Computed properties of BaScAuS3 (P21/m)

The starting structure is a calculated one from the Open Quantum Materials Database.

Method
The geometry is from HSE06 (420 eV cutoff) under symmetry constraints. Single-point runs followed with r2SCAN+rVV10. Values from r2SCAN and the machine-learned potential MACE-MPA-0 follow a separate relaxation.

Computing times, on virtual CPUs of a shared Intel Xeon server
Method | k-points | One run
HSE06 | 4×7×3 | 2.5 min on 4 CPUs
r2SCAN | 4×7×3 | 91 s on 6 CPUs
r2SCAN+rVV10 | 4×7×3 | 89 s on 4 CPUs
HISS | 2×4×2 | 3.8 min on 1 CPU
MACE-MPA-0 | n/a | under 1 s on 1 CPU
One run is the wall time to compute the 12-atom cell from scratch, at fixed geometry with those k-points, plus any analysis of its bands, orbitals and charges, which differs between methods. Semilocal runs correct the energies, forces and stresses of HISS for a coarse k-mesh, and a single run's time leaves them out.

The formation energy's elemental references include the S8 molecule.

Properties
Method | Band gap (eV) | Formation energy (eV/atom) | Volume per atom (Å³) | Bulk modulus (GPa)
HSE06 | 0.97 | −1.660 | 23.14 | n/a
r2SCAN | 0.25 | −1.732 | 23.22 | n/a
MACE-MPA-0 | n/a | −1.484 | 23.78 | 57
r2SCAN+rVV10 | 0.39 | n/a | n/a | n/a

In HSE06 the gap is indirect. The hybrid HISS in a DFT program disagrees on the band gap, giving 1.24 eV.

Stability
At 0 K, MACE-MPA-0 finds no imaginary vibration in a supercell of 24 atoms.

Structure
{"space_group": "P21/m (No. 11)", "abc_angstrom": [8.056, 3.967, 9.109], "angles": [90, 107.42, 90], "sites": [["S", "2e", 0.8888, 0.25, 0.133], ["S", "2e", 0.4528, 0.25, 0.1385], ["S", "2e", 0.2805, 0.25, 0.5464], ["Sc", "2e", 0.3245, 0.25, 0.8447], ["Ba", "2e", 0.2176, 0.75, 0.2525], ["Au", "2e", 0.1147, 0.75, 0.5945]]}